Computed properties of HfPt2S2Se4 (Cm)

HfPt2S2Se4 was built from ZrPt2S2Se4 (Cm; itself made from PtSe2 by substitution) by replacing Zr by Hf.

How was it computed?
We optimised the atoms and lattice with plane-wave HSE06+D3 in VASP, keeping the symmetry. For comparison we relaxed it with r2SCAN+D3(BJ) (VASP) and the machine-learned potential PET-OMat-S+D3(BJ).

Computing times, on virtual CPUs of a shared Intel Xeon server
Method | k-points | One run
HSE06+D3 (VASP) | 4×2×4 | 6 min on 16 CPUs
r2SCAN+D3(BJ) (VASP) | 8×5×8 | 5.2 min on 2 CPUs
r2SCAN+rVV10 (VASP) | 8×5×8 | 5.2 min on 4 CPUs
TASK (VASP) | 8×5×8 | 4.4 min on 2 CPUs
M06-SX (VASP) | 4×3×4 | 5.5 min on 16 CPUs
PET-OMat-S+D3(BJ) | n/a | under 1 s on 1 CPU
One run is the wall time to compute the 9-atom cell from scratch, at fixed geometry with those k-points, plus any analysis of its bands, orbitals and charges, which differs between methods. Semilocal runs correct the energies, forces and stresses of HSE06+D3 (VASP) for a coarse k-mesh, and a single run's time leaves them out.

Spin-orbit coupling is left out of the properties listed below, though the crystal holds Pt. The formation energy's elemental references include the S8 molecule. HSE06+D3 (VASP): In tests on layered crystals, this functional mostly had a layer's own lattice within 1%, but put the layers 2 to 3% too far apart. The HSE06+D3 k-mesh is coarse, which can put its gap about 0.1 eV off.

Where are the atoms?
data_HfPt2S2Se4
_symmetry_space_group_name_H-M 'Cm'
_symmetry_Int_Tables_number 8
_cell_length_a 18.321
_cell_length_b 3.655
_cell_length_c 5.908
_cell_angle_alpha 90
_cell_angle_beta 90.9
_cell_angle_gamma 90
loop_
_atom_site_label
_atom_site_fract_x
_atom_site_fract_y
_atom_site_fract_z
S1 0.8892 0 0.2312
S2 0.2162 0 0.2421
Se1 0.4512 0 0.7604
Se2 0.7752 0 0.7199
Se3 0.1124 0 0.7908
Se4 0.5584 0 0.2347
Hf1 0.3261 0 0.0048
Pt1 0.9998 0 0.0088
Pt2 0.6715 0 0.0073

What does the calculation predict?
Band gap (eV): HSE06+D3 gives 1.35, r2SCAN+D3(BJ) gives 0.79
Formation energy (eV/atom): r2SCAN+D3(BJ) gives −0.844, PET-OMat-S+D3(BJ) gives −0.734
Volume per atom (Å³): HSE06+D3 gives 21.98, r2SCAN+D3(BJ) gives 21.83, PET-OMat-S+D3(BJ) gives 20.88
Bulk modulus (GPa): PET-OMat-S+D3(BJ) gives 38

In HSE06+D3 the gap is indirect. Local-orbital LDA in the program SIESTA disagrees on the band gap, giving 0.19 eV.

What is known of its stability?
At 0 K, PET-OMat-S+D3(BJ) finds a vibration that is very soft or unstable.